Relaxed structures: BaO

Hydrostatic pressure was applied to BaO. The atoms and the lattice relaxed at each pressure.

BaO (Fm-3m), at 2 GPa, relaxed in LDA (our DFT code):
{"group": "Fm-3m", "cell": {"a": 5.394}, "sites": [["Ba", "4a", 0, 0, 0], ["O", "4b", 0, 0, 0.5]]}

BaO (Fm-3m), at 2 GPa, relaxed in TPSS (VASP):
{"group": "Fm-3m", "cell": {"a": 5.499}, "sites": [["Ba", "4a", 0, 0, 0], ["O", "4b", 0, 0, 0.5]]}

BaO (Fm-3m), at 4 GPa, relaxed in r2SCAN (our DFT code):
{"group": "Fm-3m", "cell": {"a": 5.457}, "sites": [["Ba", "4a", 0, 0, 0], ["O", "4b", 0, 0, 0.5]]}

BaO (Fm-3m), at 4 GPa, relaxed in PBEsol (VASP):
{"group": "Fm-3m", "cell": {"a": 5.406}, "sites": [["Ba", "4a", 0, 0, 0], ["O", "4b", 0, 0, 0.5]]}

BaO (Fm-3m), at 4 GPa, relaxed in LDA (our DFT code):
{"group": "Fm-3m", "cell": {"a": 5.358}, "sites": [["Ba", "4a", 0, 0, 0], ["O", "4b", 0, 0, 0.5]]}

BaO (Fm-3m), at 4 GPa, relaxed in TPSS (VASP):
{"group": "Fm-3m", "cell": {"a": 5.457}, "sites": [["Ba", "4a", 0, 0, 0], ["O", "4b", 0, 0, 0.5]]}

BaO (Fm-3m), at 8 GPa, relaxed in r2SCAN (our DFT code):
{"group": "Fm-3m", "cell": {"a": 5.386}, "sites": [["Ba", "4a", 0, 0, 0], ["O", "4b", 0, 0, 0.5]]}

BaO (Fm-3m), at 8 GPa, relaxed in PBEsol (VASP):
{"group": "Fm-3m", "cell": {"a": 5.337}, "sites": [["Ba", "4a", 0, 0, 0], ["O", "4b", 0, 0, 0.5]]}

BaO (Fm-3m), at 8 GPa, relaxed in LDA (our DFT code):
{"group": "Fm-3m", "cell": {"a": 5.294}, "sites": [["Ba", "4a", 0, 0, 0], ["O", "4b", 0, 0, 0.5]]}

BaO (Fm-3m), at 8 GPa, relaxed in TPSS (VASP):
{"group": "Fm-3m", "cell": {"a": 5.384}, "sites": [["Ba", "4a", 0, 0, 0], ["O", "4b", 0, 0, 0.5]]}
